Orthorhombic TaZrGe2O8 from first principles

This crystal was built from HfZrTi2O8 (Pmm2; itself made from ZrO2 by substitution) by replacing Ti by Ge, then replacing Hf by Ta.

How was it computed?
The geometry is from PBE+D3(BJ) (VASP, 520 eV cutoff) under symmetry constraints.

Computing times, on virtual CPUs of a shared server
Method | k-points | One run
PBE+D3(BJ) (VASP) | 9×10×3 | 2.6 min on 2 CPUs
r2SCAN+rVV10 (VASP) | 9×10×3 | 3.4 min on 8 CPUs
One run is the wall time to compute the 12-atom cell from scratch, at fixed geometry with those k-points, plus any analysis of its bands, orbitals and charges, which differs between methods.

A machine-learned potential finds that this structure, once disturbed, distorts and gains at least 133 meV per atom. The density of states is a broadened average over interpolated bands, and can be 20% or more from the value at the Fermi level itself. The orbitals' densities at the program's own Fermi level add up to more than the PBE+D3(BJ) density of states. Two such values in three are over 10% too low, and some by half.

Where are the atoms?
The crystal is orthorhombic (Pmm2). Its primitive cell in extended XYZ format, in Å:
12
Lattice="3.4562 0 0 0 3.5179 0 0 0 10.6506" pbc="T T T"
O 0 1.759 1.704
O 0 1.759 4.454
O 1.728 0 3.711
O 1.728 0 0.876
O 0 1.759 7.032
O 0 1.759 9.747
O 1.728 0 8.822
O 1.728 0 6.198
Ge 0 0 10.574
Ge 1.728 1.759 8.134
Zr 1.728 1.759 2.606
Ta 0 0 5.37

What does the calculation predict?
Method | Formation energy (eV/atom) | Volume per atom (Å³) | Density of states within 0.4 eV of E_F (states/eV per atom)
PBE+D3(BJ) | −2.205 | 10.79 | 0.17

It has no band gap in PBE+D3(BJ), and the states at the Fermi level are mainly O p, Ta d and Ge s.